Relaxed structures: BaPt2Ga2

Films of BaPt2Ga2 with (100) faces were cut to different thicknesses. Each has the bulk's composition, and bare surfaces. The in-plane lattice was held at the bulk's, and all atoms relaxed.

BaPt2Ga2 (P4/nmm), relaxed in r2SCAN+D3(BJ)+SOC:
{"group": "P4/nmm", "origin": 2, "cell": {"a": 4.453, "c": 10.368}, "sites": [["Ba", "2c", 0.25, 0.25, 0.7526], ["Ga", "2b", 0.25, 0.75, 0.5], ["Ga", "2c", 0.25, 0.25, 0.1206], ["Pt", "2a", 0.25, 0.75, 0], ["Pt", "2c", 0.25, 0.25, 0.3745]]}

The (100) surface of BaPt2Ga2 (P4/nmm), 4.4 Å film, relaxed in r2SCAN:
10
Lattice="4.4926 0 0 0 10.4178 0 0 0 15.2223" pbc="T T F"
Ba 2.246 2.269 6.248
Ga 2.246 9.13 6.411
Ga 0 5.638 6.731
Pt 0 10.201 6.728
Pt 2.246 6.665 6.834
Pt 0 3.753 8.388
Pt 2.246 0.217 8.495
Ga 2.246 4.78 8.491
Ga 0 1.287 8.811
Ba 0 8.149 8.974

The (100) surface of BaPt2Ga2 (P4/nmm), 4.4 Å film, relaxed in PBEsol:
10
Lattice="4.4442 0 0 0 10.3539 0 0 0 15.2223" pbc="T T F"
Ba 2.222 2.249 6.304
Ga 2.222 9.08 6.374
Ga 0 5.592 6.721
Pt 0 10.166 6.728
Pt 2.222 6.638 6.834
Pt 0 3.716 8.388
Pt 2.222 0.188 8.495
Ga 2.222 4.762 8.501
Ga 0 1.274 8.848
Ba 0 8.105 8.919

The (100) surface of BaPt2Ga2 (P4/nmm), 6.7 Å film, relaxed in r2SCAN:
15
Lattice="4.4926 0 0 0 10.4178 0 0 0 17.4445" pbc="T T F"
Ga 2.246 9.168 6.309
Ba 2.246 2.427 6.382
Ga 0 5.36 6.622
Pt 2.246 6.575 6.621
Pt 0 10.261 6.751
Pt 2.246 0.104 8.722
Ga 0 1.337 8.722
Pt 0 3.862 8.722
Ga 2.246 5.168 8.722
Ba 0 7.911 8.722
Pt 0 10.261 10.694
Ga 0 5.36 10.822
Pt 2.246 6.575 10.824
Ba 2.246 2.427 11.062
Ga 2.246 9.168 11.136

The (100) surface of BaPt2Ga2 (P4/nmm), 6.7 Å film, relaxed in PBEsol:
15
Lattice="4.4442 0 0 0 10.3539 0 0 0 17.4445" pbc="T T F"
Ga 2.222 9.098 6.32
Ba 2.222 2.407 6.44
Ga 0 5.34 6.624
Pt 2.222 6.545 6.622
Pt 0 10.193 6.783
Pt 2.222 0.093 8.722
Ga 0 1.351 8.722
Pt 0 3.843 8.722
Ga 2.222 5.137 8.722
Ba 0 7.847 8.722
Pt 0 10.193 10.662
Ga 0 5.34 10.82
Pt 2.222 6.545 10.823
Ba 2.222 2.407 11.004
Ga 2.222 9.098 11.124

The (100) surface of BaPt2Ga2 (P4/nmm), 8.9 Å film, relaxed in r2SCAN:
20
Lattice="4.4926 0 0 0 10.4178 0 0 0 19.6668" pbc="T T F"
Ga 2.246 9.123 6.332
Ba 2.246 2.365 6.362
Ga 0 5.349 6.554
Pt 2.246 6.547 6.643
Pt 0 10.175 6.743
Pt 0 3.865 8.643
Pt 2.246 0.047 8.73
Ga 0 1.26 8.715
Ga 2.246 5.183 8.767
Ba 0 7.853 8.756
Ba 2.246 2.565 10.911
Ga 0 5.235 10.9
Pt 0 10.371 10.937
Pt 2.246 6.553 11.024
Ga 2.246 9.157 10.951
Pt 2.246 0.243 12.923
Pt 0 3.871 13.024
Ga 2.246 5.069 13.113
Ga 0 1.295 13.335
Ba 0 8.053 13.305

The (100) surface of BaPt2Ga2 (P4/nmm), 8.9 Å film, relaxed in PBEsol:
20
Lattice="4.4442 0 0 0 10.3539 0 0 0 19.6668" pbc="T T F"
Ba 2.222 2.344 6.422
Ga 2.222 9.068 6.354
Ga 0 5.325 6.56
Pt 2.222 6.52 6.651
Pt 0 10.13 6.788
Pt 0 3.843 8.648
Pt 2.222 0.05 8.739
Ga 0 1.285 8.747
Ga 2.222 5.158 8.773
Ba 0 7.797 8.752
Ba 2.222 2.557 10.915
Ga 0 5.196 10.894
Ga 2.222 9.069 10.92
Pt 0 10.304 10.928
Pt 2.222 6.511 11.019
Pt 2.222 0.224 12.878
Pt 0 3.833 13.016
Ga 2.222 5.029 13.106
Ba 0 8.01 13.245
Ga 0 1.286 13.313

The (100) surface of BaPt2Ga2 (P4/nmm), 8.9 Å film, relaxed in r2SCAN+D3(BJ)+SOC:
20
Lattice="4.4554 0 0 0 10.3586 0 0 0 19.6668" pbc="T T F"
Ba 2.228 2.353 6.347
Ga 2.228 9.072 6.34
Ga 0 5.307 6.541
Pt 2.228 6.503 6.636
Pt 0 10.128 6.777
Pt 0 3.848 8.647
Pt 2.228 0.043 8.745
Ga 0 1.282 8.726
Ga 2.228 5.151 8.764
Ba 0 7.794 8.752
Ba 2.228 2.565 10.914
Ga 0 5.208 10.903
Ga 2.228 9.076 10.94
Pt 0 10.316 10.922
Pt 2.228 6.511 11.019
Pt 2.228 0.23 12.889
Pt 0 3.855 13.031
Ga 2.228 5.052 13.125
Ga 0 1.287 13.327
Ba 0 8.006 13.32
